Computed properties of Ir4GaSn2Pb (P-6m2)

This crystal was derived from IrSn (P63/mmc) by replacing 50% of the Sn by Pb in an ordered pattern, then making a 1 + 1 superlattice of Pb and Ga (0001) planes.

The geometry is from r2SCAN (VASP, 450 eV cutoff) under symmetry constraints. Single-point runs followed with the hybrid HSE06 (VASP). Values from PBEsol (VASP) and the machine-learned potential PET-OMat-S follow a separate relaxation.

Computing times, on virtual CPUs of a shared AMD EPYC server
Method | k-points | One run
r2SCAN (VASP) | 10×10×3 | not given
r2SCAN (GPAW) | 10×10×3 | 6.5 min on 8 CPUs
PBEsol (VASP) | 10×10×3 | not given
MS2 (GPAW) | 10×10×3 | 2.3 min on 6 CPUs
SCAN+rVV10 (VASP) | 10×10×3 | not given
HSE06 (VASP) | 10×10×4 | not given
PET-OMat-S | n/a | under 1 s on 1 CPU
One run is the wall time to compute the 8-atom cell from scratch, at fixed geometry with those k-points, plus any analysis of its bands, orbitals and charges, which differs between methods. HSE06 (VASP) takes its exact exchange from every second k-point along each axis.

HSE06 tends to make a metal's bands too wide and its moments too large, so a GGA is often nearer to measurement. The density of states is a broadened average over interpolated bands, and can be 20% or more from the value at the Fermi level itself.

The crystal is hexagonal (P-6m2). Its primitive cell in extended XYZ format, in Å:
8
Lattice="3.9513 -0.0011 0 -1.9747 3.4225 0 0 0 11.3341" pbc="T T T"
Sn 0.001 2.281 1.527
Sn 0.001 2.281 6.973
Ga 1.976 1.14 4.25
Pb 1.976 1.14 9.917
Ir 0 0 0.095
Ir 0 0 5.543
Ir 0 0 2.957
Ir 0 0 8.405

Property | r2SCAN | HSE06 | PBEsol | PET-OMat-S
Formation energy (eV/atom) | −0.125 | n/a | −0.058 | −0.070
Volume per atom (Å³) | 19.16 | n/a | 18.88 | 19.63
Bulk modulus (GPa) | n/a | n/a | n/a | 146
Density of states within 0.4 eV of E_F (states/eV per atom) | 0.44 | 0.31 | 0.49 | n/a

It has no band gap in r2SCAN, and the states at the Fermi level are mainly Ir d. It has none in HSE06 either.

At 0 K, PET-OMat-S finds no imaginary vibration in a supercell of 32 atoms.